Relaxed structures: HfTa3Nb2C6

In HfTa3Nb2C6, every Hf atom was replaced by Ti or V. Each began in the structure of HfTa3Nb2C6, and the atoms and the lattice relaxed within its symmetry.

HfTa3Nb2C6 (P3m1), relaxed in PBEsol (our DFT code):
{"group": "P3m1", "cell": {"a": 3.16, "c": 15.478}, "sites": [["C", "1a", 0, 0, 0.0861], ["C", "1a", 0, 0, 0.5806], ["C", "1b", "1/3", "2/3", 0.2521], ["C", "1b", "1/3", "2/3", 0.7448], ["C", "1c", "2/3", "1/3", 0.4159], ["C", "1c", "2/3", "1/3", 0.9206], ["Hf", "1a", 0, 0, 0.8333], ["Nb", "1b", "1/3", "2/3", 0.0036], ["Nb", "1c", "2/3", "1/3", 0.1679], ["Ta", "1a", 0, 0, 0.3334], ["Ta", "1b", "1/3", "2/3", 0.4987], ["Ta", "1c", "2/3", "1/3", 0.6629]]}

HfTa3Nb2C6 (P3m1), relaxed in AM05 (VASP):
{"group": "P3m1", "cell": {"a": 3.155, "c": 15.452}, "sites": [["C", "1a", 0, 0, 0.0861], ["C", "1a", 0, 0, 0.5806], ["C", "1b", "1/3", "2/3", 0.2518], ["C", "1b", "1/3", "2/3", 0.7451], ["C", "1c", "2/3", "1/3", 0.4159], ["C", "1c", "2/3", "1/3", 0.9207], ["Hf", "1a", 0, 0, 0.8334], ["Nb", "1b", "1/3", "2/3", 0.0036], ["Nb", "1c", "2/3", "1/3", 0.1678], ["Ta", "1a", 0, 0, 0.3333], ["Ta", "1b", "1/3", "2/3", 0.4987], ["Ta", "1c", "2/3", "1/3", 0.6631]]}

HfTa3Nb2C6 (P3m1), relaxed in vdW-DF3-opt2 (Quantum ESPRESSO):
{"group": "P3m1", "cell": {"a": 3.174, "c": 15.542}, "sites": [["C", "1a", 0, 0, 0.0861], ["C", "1a", 0, 0, 0.5806], ["C", "1b", "1/3", "2/3", 0.2521], ["C", "1b", "1/3", "2/3", 0.745], ["C", "1c", "2/3", "1/3", 0.416], ["C", "1c", "2/3", "1/3", 0.9204], ["Hf", "1a", 0, 0, 0.8333], ["Nb", "1b", "1/3", "2/3", 0.0035], ["Nb", "1c", "2/3", "1/3", 0.1678], ["Ta", "1a", 0, 0, 0.3334], ["Ta", "1b", "1/3", "2/3", 0.4988], ["Ta", "1c", "2/3", "1/3", 0.663]]}

HfTa3Nb2C6 (P3m1), relaxed in revTPSS (VASP):
{"group": "P3m1", "cell": {"a": 3.177, "c": 15.557}, "sites": [["C", "1a", 0, 0, 0.086], ["C", "1a", 0, 0, 0.5806], ["C", "1b", "1/3", "2/3", 0.2536], ["C", "1b", "1/3", "2/3", 0.7446], ["C", "1c", "2/3", "1/3", 0.4165], ["C", "1c", "2/3", "1/3", 0.9188], ["Hf", "1a", 0, 0, 0.8325], ["Nb", "1b", "1/3", "2/3", 0.003], ["Nb", "1c", "2/3", "1/3", 0.1683], ["Ta", "1a", 0, 0, 0.3343], ["Ta", "1b", "1/3", "2/3", 0.4992], ["Ta", "1c", "2/3", "1/3", 0.6626]]}

TiTa3Nb2C6 (P3m1), relaxed in PBEsol (our DFT code):
{"group": "P3m1", "cell": {"a": 3.129, "c": 15.297}, "sites": [["C", "1a", 0, 0, 0.081], ["C", "1a", 0, 0, 0.5856], ["C", "1b", "1/3", "2/3", 0.2504], ["C", "1b", "1/3", "2/3", 0.7524], ["C", "1c", "2/3", "1/3", 0.4176], ["C", "1c", "2/3", "1/3", 0.9129], ["Nb", "1b", "1/3", "2/3", 0.9965], ["Nb", "1c", "2/3", "1/3", 0.1652], ["Ta", "1a", 0, 0, 0.3334], ["Ta", "1b", "1/3", "2/3", 0.5016], ["Ta", "1c", "2/3", "1/3", 0.67], ["Ti", "1a", 0, 0, 0.8333]]}

TiTa3Nb2C6 (P3m1), relaxed in AM05 (VASP):
{"group": "P3m1", "cell": {"a": 3.125, "c": 15.272}, "sites": [["C", "1a", 0, 0, 0.081], ["C", "1a", 0, 0, 0.5856], ["C", "1b", "1/3", "2/3", 0.2501], ["C", "1b", "1/3", "2/3", 0.7526], ["C", "1c", "2/3", "1/3", 0.4175], ["C", "1c", "2/3", "1/3", 0.9131], ["Nb", "1b", "1/3", "2/3", 0.9966], ["Nb", "1c", "2/3", "1/3", 0.1651], ["Ta", "1a", 0, 0, 0.3333], ["Ta", "1b", "1/3", "2/3", 0.5015], ["Ta", "1c", "2/3", "1/3", 0.6701], ["Ti", "1a", 0, 0, 0.8335]]}

TiTa3Nb2C6 (P3m1), relaxed in vdW-DF3-opt2 (Quantum ESPRESSO):
{"group": "P3m1", "cell": {"a": 3.142, "c": 15.365}, "sites": [["C", "1a", 0, 0, 0.081], ["C", "1a", 0, 0, 0.5856], ["C", "1b", "1/3", "2/3", 0.2505], ["C", "1b", "1/3", "2/3", 0.7524], ["C", "1c", "2/3", "1/3", 0.4176], ["C", "1c", "2/3", "1/3", 0.9129], ["Nb", "1b", "1/3", "2/3", 0.9966], ["Nb", "1c", "2/3", "1/3", 0.1652], ["Ta", "1a", 0, 0, 0.3334], ["Ta", "1b", "1/3", "2/3", 0.5016], ["Ta", "1c", "2/3", "1/3", 0.67], ["Ti", "1a", 0, 0, 0.8333]]}

TiTa3Nb2C6 (P3m1), relaxed in revTPSS (VASP):
{"group": "P3m1", "cell": {"a": 3.146, "c": 15.389}, "sites": [["C", "1a", 0, 0, 0.0813], ["C", "1a", 0, 0, 0.5854], ["C", "1b", "1/3", "2/3", 0.2521], ["C", "1b", "1/3", "2/3", 0.7515], ["C", "1c", "2/3", "1/3", 0.4181], ["C", "1c", "2/3", "1/3", 0.9116], ["Nb", "1b", "1/3", "2/3", 0.9964], ["Nb", "1c", "2/3", "1/3", 0.1659], ["Ta", "1a", 0, 0, 0.3343], ["Ta", "1b", "1/3", "2/3", 0.5018], ["Ta", "1c", "2/3", "1/3", 0.6691], ["Ti", "1a", 0, 0, 0.8325]]}

VTa3Nb2C6 (P3m1), relaxed in PBEsol (our DFT code):
{"group": "P3m1", "cell": {"a": 3.115, "c": 15.165}, "sites": [["C", "1a", 0, 0, 0.0774], ["C", "1a", 0, 0, 0.5891], ["C", "1b", "1/3", "2/3", 0.2495], ["C", "1b", "1/3", "2/3", 0.7574], ["C", "1c", "2/3", "1/3", 0.4186], ["C", "1c", "2/3", "1/3", 0.9078], ["Nb", "1b", "1/3", "2/3", 0.9917], ["Nb", "1c", "2/3", "1/3", 0.1637], ["Ta", "1a", 0, 0, 0.3334], ["Ta", "1b", "1/3", "2/3", 0.5032], ["Ta", "1c", "2/3", "1/3", 0.6748], ["V", "1a", 0, 0, 0.8334]]}

VTa3Nb2C6 (P3m1), relaxed in AM05 (VASP):
{"group": "P3m1", "cell": {"a": 3.111, "c": 15.141}, "sites": [["C", "1a", 0, 0, 0.0774], ["C", "1a", 0, 0, 0.5892], ["C", "1b", "1/3", "2/3", 0.2491], ["C", "1b", "1/3", "2/3", 0.7577], ["C", "1c", "2/3", "1/3", 0.4185], ["C", "1c", "2/3", "1/3", 0.908], ["Nb", "1b", "1/3", "2/3", 0.9918], ["Nb", "1c", "2/3", "1/3", 0.1636], ["Ta", "1a", 0, 0, 0.3332], ["Ta", "1b", "1/3", "2/3", 0.5032], ["Ta", "1c", "2/3", "1/3", 0.6749], ["V", "1a", 0, 0, 0.8335]]}

VTa3Nb2C6 (P3m1), relaxed in revTPSS (VASP):
{"group": "P3m1", "cell": {"a": 3.133, "c": 15.253}, "sites": [["C", "1a", 0, 0, 0.0776], ["C", "1a", 0, 0, 0.589], ["C", "1b", "1/3", "2/3", 0.2512], ["C", "1b", "1/3", "2/3", 0.7565], ["C", "1c", "2/3", "1/3", 0.4191], ["C", "1c", "2/3", "1/3", 0.9064], ["Nb", "1b", "1/3", "2/3", 0.9913], ["Nb", "1c", "2/3", "1/3", 0.1644], ["Ta", "1a", 0, 0, 0.3343], ["Ta", "1b", "1/3", "2/3", 0.5035], ["Ta", "1c", "2/3", "1/3", 0.6741], ["V", "1a", 0, 0, 0.8326]]}

VTa3Nb2C6 (P3m1), held on the lattice of HfTa3Nb2C6, relaxed in r2SCAN (our DFT code):
{"group": "P3m1", "cell": {"a": 3.18, "c": 15.567}, "sites": [["C", "1a", 0, 0, 0.0781], ["C", "1a", 0, 0, 0.5884], ["C", "1b", "1/3", "2/3", 0.2507], ["C", "1b", "1/3", "2/3", 0.7549], ["C", "1c", "2/3", "1/3", 0.4186], ["C", "1c", "2/3", "1/3", 0.9088], ["Nb", "1b", "1/3", "2/3", 0.9919], ["Nb", "1c", "2/3", "1/3", 0.1645], ["Ta", "1a", 0, 0, 0.3335], ["Ta", "1b", "1/3", "2/3", 0.5029], ["Ta", "1c", "2/3", "1/3", 0.6741], ["V", "1a", 0, 0, 0.8335]]}

VTa3Nb2C6 (P3m1), held on the lattice of HfTa3Nb2C6, relaxed in PBEsol (our DFT code):
{"group": "P3m1", "cell": {"a": 3.16, "c": 15.478}, "sites": [["C", "1a", 0, 0, 0.0778], ["C", "1a", 0, 0, 0.5887], ["C", "1b", "1/3", "2/3", 0.25], ["C", "1b", "1/3", "2/3", 0.7562], ["C", "1c", "2/3", "1/3", 0.4185], ["C", "1c", "2/3", "1/3", 0.9085], ["Nb", "1b", "1/3", "2/3", 0.9921], ["Nb", "1c", "2/3", "1/3", 0.1641], ["Ta", "1a", 0, 0, 0.3334], ["Ta", "1b", "1/3", "2/3", 0.503], ["Ta", "1c", "2/3", "1/3", 0.6743], ["V", "1a", 0, 0, 0.8334]]}

VTa3Nb2C6 (P3m1), held on the lattice of HfTa3Nb2C6, relaxed in AM05 (VASP):
{"group": "P3m1", "cell": {"a": 3.155, "c": 15.452}, "sites": [["C", "1a", 0, 0, 0.0778], ["C", "1a", 0, 0, 0.5888], ["C", "1b", "1/3", "2/3", 0.2497], ["C", "1b", "1/3", "2/3", 0.7565], ["C", "1c", "2/3", "1/3", 0.4184], ["C", "1c", "2/3", "1/3", 0.9087], ["Nb", "1b", "1/3", "2/3", 0.9921], ["Nb", "1c", "2/3", "1/3", 0.164], ["Ta", "1a", 0, 0, 0.3333], ["Ta", "1b", "1/3", "2/3", 0.503], ["Ta", "1c", "2/3", "1/3", 0.6744], ["V", "1a", 0, 0, 0.8335]]}

VTa3Nb2C6 (P3m1), held on the lattice of HfTa3Nb2C6, relaxed in revTPSS (VASP):
{"group": "P3m1", "cell": {"a": 3.177, "c": 15.556}, "sites": [["C", "1a", 0, 0, 0.0779], ["C", "1a", 0, 0, 0.5886], ["C", "1b", "1/3", "2/3", 0.2517], ["C", "1b", "1/3", "2/3", 0.7553], ["C", "1c", "2/3", "1/3", 0.4191], ["C", "1c", "2/3", "1/3", 0.907], ["Nb", "1b", "1/3", "2/3", 0.9916], ["Nb", "1c", "2/3", "1/3", 0.1649], ["Ta", "1a", 0, 0, 0.3343], ["Ta", "1b", "1/3", "2/3", 0.5033], ["Ta", "1c", "2/3", "1/3", 0.6736], ["V", "1a", 0, 0, 0.8327]]}
